Computed properties of Pd2Au2Al (I4/mmm)

The starting structure is a calculated one from the Alexandria database (agm005927229).

r2SCAN: meta-GGA DFT, gave the structure
PBEsol: plane-wave DFT, relaxed for itself

Computing times, on virtual CPUs of a shared Intel Xeon server
Method | k-points | One run
r2SCAN | 13×13×13 | 2 min on 1 CPU
PBEsol | 13×13×13 | 91 s on 1 CPU
r2SCAN+SOC | 13×13×13 | 3.5 min on 2 CPUs
HSE06 | 11×11×11 | 78 s on 12 CPUs
One run is the wall time to compute the 5-atom cell from scratch, at fixed geometry with those k-points, plus any analysis of its bands, orbitals and charges, which differs between methods.

The plasma energy is the unscreened one, from the bands' slopes on the Fermi surface, which was sampled on a fine grid of its own, and not on the k-mesh. It is not the plasmon's energy, which is shifted by transitions between bands. Among metals that have been measured, Drude fits to optical data mostly come within 10% of such values for simple and noble metals. They are up to about 40% lower for transition metals and their compounds, and lower still for strongly correlated ones. The mean over directions is a root mean square. Spin-orbit coupling can matter with Au: in tests on metals with 5d elements, it lowered the plasma energy by 5% typically and 17% at most. The resistivity is only the part that phonons cause in a perfect, ordered crystal, by the Boltzmann equation with harmonic phonons and no thermal expansion. In tests, half of 74 compounds measured 1.1 to 2 times r2SCAN's value, or 1.2 to 2.1 times PBEsol's, in part from their defects. A quarter measured more, carbides often several times as much, and a few about a third less than was computed. Spin-orbit coupling is left out, and can matter with Au: in tests with Ta, W, Re, Ir and Pt, leaving it out put the resistivity 4 to 36% low. The mean over directions is the inverse of the mean conductivity, and is near a polycrystal's value.

The crystal is tetragonal (I4/mmm). Its primitive cell in JSON:
{"lattice_angstrom": [[0.0, -2.9299, 0.0], [-2.9299, 0.0, 0.0], [1.4649, -1.4649, -9.0886]], "species": ["Al", "Pd", "Pd", "Au", "Au"], "fractional": [[0.0, 0.0, 0.0], [0.4166, 0.5834, 0.1668], [0.5834, 0.4166, 0.8332], [0.1938, 0.8062, 0.6124], [0.8062, 0.1938, 0.3876]]}

Property | Method and value
Formation energy (eV/atom) | r2SCAN gives −0.516, PBEsol gives −0.504
Volume per atom (Å³) | r2SCAN gives 15.60, PBEsol gives 15.26
Resistivity from phonons at 300 K (mean over directions), in μΩ cm | r2SCAN gives 6.50, PBEsol gives 6.13
Drude plasma energy (mean over directions), in eV | r2SCAN gives 6.61, PBEsol gives 6.48

It has no band gap in r2SCAN. It has none in HSE06 either.

At 0 K, r2SCAN finds no imaginary vibration in a supercell of 625 atoms.